Relaxed structures: La3Ir8Ag

Biaxial strain was applied to La3Ir8Ag in the (0001) plane. Positive strain is tensile. The atoms and the rest of the lattice relaxed, so that the only stress is the imposed one.

La3Ir8Ag (R3m), -0.75% biaxial strain in the (0001) plane, relaxed in PBEsol:
{"group": "R3m", "cell": {"a": 5.318, "c": 26.538}, "sites": [["Ag", "3a", 0, 0, 0.6666], ["Ir", "3a", 0, 0, 0.3325], ["Ir", "3a", 0, 0, 0.4989], ["Ir", "9b", 0.0008, 0.5004, 0.9172], ["Ir", "9b", 0.1668, 0.3337, 0.4159], ["La", "3a", 0, 0, 0.0004], ["La", "3a", 0, 0, 0.1415], ["La", "3a", 0, 0, 0.8606]]}

La3Ir8Ag (R3m), +0.75% biaxial strain in the (0001) plane, relaxed in PBEsol:
{"group": "R3m", "cell": {"a": 5.398, "c": 26.22}, "sites": [["Ag", "3a", 0, 0, 0.3334], ["Ir", "3a", 0, 0, 0.5008], ["Ir", "3a", 0, 0, 0.6675], ["Ir", "9b", 0.167, 0.334, 0.2506], ["Ir", "9b", 0.1674, 0.3348, 0.4163], ["La", "3a", 0, 0, 0.1393], ["La", "3a", 0, 0, 0.8587], ["La", "3a", 0, 0, 0.9996]]}

La3Ir8Ag (R3m), +1.5% biaxial strain in the (0001) plane, relaxed in PBEsol:
{"group": "R3m", "cell": {"a": 5.439, "c": 26.063}, "sites": [["Ag", "3a", 0, 0, 0.6666], ["Ir", "3a", 0, 0, 0.3326], ["Ir", "3a", 0, 0, 0.4994], ["Ir", "9b", 0.0011, 0.5006, 0.0829], ["Ir", "9b", 0.002, 0.501, 0.9169], ["La", "3a", 0, 0, 0.0003], ["La", "3a", 0, 0, 0.1412], ["La", "3a", 0, 0, 0.8608]]}

La3Ir8Ag (R3m), +1.5% biaxial strain in the (0001) plane, other dimensions held, relaxed in PBEsol:
{"group": "R3m", "cell": {"a": 5.439, "c": 26.378}, "sites": [["Ag", "3a", 0, 0, 0.6667], ["Ir", "3a", 0, 0, 0.3324], ["Ir", "3a", 0, 0, 0.4991], ["Ir", "9b", 0.0012, 0.5006, 0.9171], ["Ir", "9b", 0.0014, 0.5007, 0.0827], ["La", "3a", 0, 0, 0.0005], ["La", "3a", 0, 0, 0.1412], ["La", "3a", 0, 0, 0.8609]]}
